Relaxed structures: ZnAl2Se4

One point defect at a time was put into ZnAl2Se4: Al vacancy (site 1 of 2); Zn-on-Al antisite (site 2 of 2); Zn vacancy. The perfect cell has 35 atoms. Its lattice was held, and the atoms relaxed.

A neutral Al vacancy (site 1 of 2) in ZnAl2Se4 (I-4), 35-atom cell, spin-polarized, relaxed in PBE (VASP):
{"group": "C2", "cell": {"a": 17.799, "b": 10.983, "c": 12.586, "beta": 135.0}, "sites": [["Al", "2b", 0, 0.7006, 0.5], ["Al", "4c", 0.0905, 0.1898, 0.8894], ["Al", "4c", 0.1048, 0.9447, 0.4171], ["Al", "4c", 0.1947, 0.4531, 0.7971], ["Al", "4c", 0.1966, 0.7062, 0.297], ["Se", "4c", 0.0421, 0.3327, 0.7011], ["Se", "4c", 0.043, 0.581, 0.1622], ["Se", "4c", 0.0481, 0.049, 0.2032], ["Se", "4c", 0.0548, 0.8341, 0.6963], ["Se", "4c", 0.0921, 0.3105, 0.0601], ["Se", "4c", 0.1435, 0.568, 0.5893], ["Se", "4c", 0.1526, 0.8424, 0.1069], ["Se", "4c", 0.1596, 0.0717, 0.6184], ["Se", "4c", 0.2431, 0.3297, 0.4921], ["Se", "4c", 0.2493, 0.0786, 0.9991], ["Zn", "2b", 0, 0.2005, 0.5], ["Zn", "4c", 0.0935, 0.7103, 0.8973], ["Zn", "4c", 0.1955, 0.1854, 0.3004]]}

A neutral Zn-on-Al antisite (site 2 of 2) in ZnAl2Se4 (I-4), 35-atom cell, relaxed in PBE (VASP):
{"group": "I-4", "cell": {"a": 12.586, "c": 10.983}, "sites": [["Al", "2c", 0, 0.5, 0.25], ["Al", "8g", 0.097, 0.7981, 0.75], ["Al", "8g", 0.1008, 0.2992, 0.0012], ["Se", "8g", 0.0438, 0.6453, 0.8704], ["Se", "8g", 0.048, 0.1537, 0.1329], ["Se", "8g", 0.0554, 0.6542, 0.3666], ["Se", "8g", 0.0556, 0.1484, 0.6341], ["Se", "8g", 0.2461, 0.2478, 0.8682], ["Zn", "2a", 0, 0, 0], ["Zn", "2b", 0, 0, 0.5], ["Zn", "8g", 0.0985, 0.2995, 0.5015]]}
